Computed properties of Pd2TeS3 (Pc)

Pd2TeS3 was built from Pd2SeS3 (Pc; itself made from PdS2 by substitution) by replacing Se by Te.

How was it computed?
We optimised the atoms and lattice with plane-wave PBEsol in VASP, keeping the symmetry. For comparison we relaxed it with the machine-learned potential PET-MAD-S 1.6.

Computing times, on virtual CPUs of a shared server
Method | k-points | One run
PBEsol (VASP) | 5×6×6 | 2.8 min on 4 CPUs
r2SCAN (VASP) | 5×6×6 | 2.7 min on 6 CPUs
PET-MAD-S 1.6 | n/a | under 1 s on 1 CPU
One run is the wall time to compute the 12-atom cell from scratch, at fixed geometry with those k-points, plus any analysis of its bands, orbitals and charges, which differs between methods.

The formation energy's elemental references include the S8 molecule.

Where are the atoms?
Monoclinic, Pc (No. 7), with a = 7.116 Å, b = 5.685 Å, c = 5.808 Å, β = 91.3°
S 2a (0.879, 0.136, 0.619), 2a (0.437, 0.145, 0.887), 2a (0.591, 0.357, 0.109)
Te 2a (0.107, 0.349, 0.392)
Pd 2a (0.514, 0.250, 0.498), 2a (0.973, 0.239, 0.995)

What is known of its stability?
At 0 K, PET-MAD-S 1.6 finds no imaginary vibration in a supercell of 48 atoms.

What does the calculation predict?
Method | Formation energy (eV/atom) | Volume per atom (Å³) | Bulk modulus (GPa)
PBEsol | −0.283 | 19.57 | n/a
PET-MAD-S 1.6 | −0.330 | 22.00 | 38

It has no band gap in PBEsol.